Relaxed structures: FeCo3

In FeCo3, every Co atom was replaced by Mn, Ni or Pd. Each began in the structure of FeCo3, and the atoms and the lattice relaxed within its symmetry.

FeCo3 (Pm-3m), spin-polarized, relaxed in AM05 (Quantum ESPRESSO):
{"group": "Pm-3m", "cell": {"a": 3.483}, "sites": [["Co", "3c", 0, 0.5, 0.5], ["Fe", "1a", 0, 0, 0]]}

FeMn3 (Pm-3m), relaxed in PBE (VASP) (doubtful):
{"group": "Pm-3m", "cell": {"a": 3.486}, "sites": [["Fe", "1a", 0, 0, 0], ["Mn", "3c", 0, 0.5, 0.5]]}

FeMn3 (Pm-3m), relaxed in AM05 (Quantum ESPRESSO) (doubtful):
{"group": "Pm-3m", "cell": {"a": 3.438}, "sites": [["Fe", "1a", 0, 0, 0], ["Mn", "3c", 0, 0.5, 0.5]]}

FeMn3 (Pm-3m), relaxed in optB88-vdW (SIESTA) (doubtful):
{"group": "Pm-3m", "cell": {"a": 3.482}, "sites": [["Fe", "1a", 0, 0, 0], ["Mn", "3c", 0, 0.5, 0.5]]}

FeNi3 (Pm-3m), spin-polarized, relaxed in AM05 (Quantum ESPRESSO):
{"group": "Pm-3m", "cell": {"a": 3.48}, "sites": [["Fe", "1a", 0, 0, 0], ["Ni", "3c", 0, 0.5, 0.5]]}

FePd3 (Pm-3m), spin-polarized, relaxed in AM05 (Quantum ESPRESSO):
{"group": "Pm-3m", "cell": {"a": 3.828}, "sites": [["Fe", "1a", 0, 0, 0], ["Pd", "3c", 0, 0.5, 0.5]]}

FePd3 (Pm-3m), held on the lattice of FeCo3, spin-polarized, relaxed in PBE (VASP):
{"group": "Pm-3m", "cell": {"a": 3.543}, "sites": [["Fe", "1a", 0, 0, 0], ["Pd", "3c", 0, 0.5, 0.5]]}

FePd3 (Pm-3m), held on the lattice of FeCo3, spin-polarized, relaxed in AM05 (Quantum ESPRESSO):
{"group": "Pm-3m", "cell": {"a": 3.483}, "sites": [["Fe", "1a", 0, 0, 0], ["Pd", "3c", 0, 0.5, 0.5]]}

FePd3 (Pm-3m), held on the lattice of FeCo3, spin-polarized, relaxed in r2SCAN (VASP):
{"group": "Pm-3m", "cell": {"a": 3.536}, "sites": [["Fe", "1a", 0, 0, 0], ["Pd", "3c", 0, 0.5, 0.5]]}

FePd3 (Pm-3m), held on the lattice of FeCo3, spin-polarized, relaxed in optB88-vdW (SIESTA):
{"group": "Pm-3m", "cell": {"a": 3.535}, "sites": [["Fe", "1a", 0, 0, 0], ["Pd", "3c", 0, 0.5, 0.5]]}
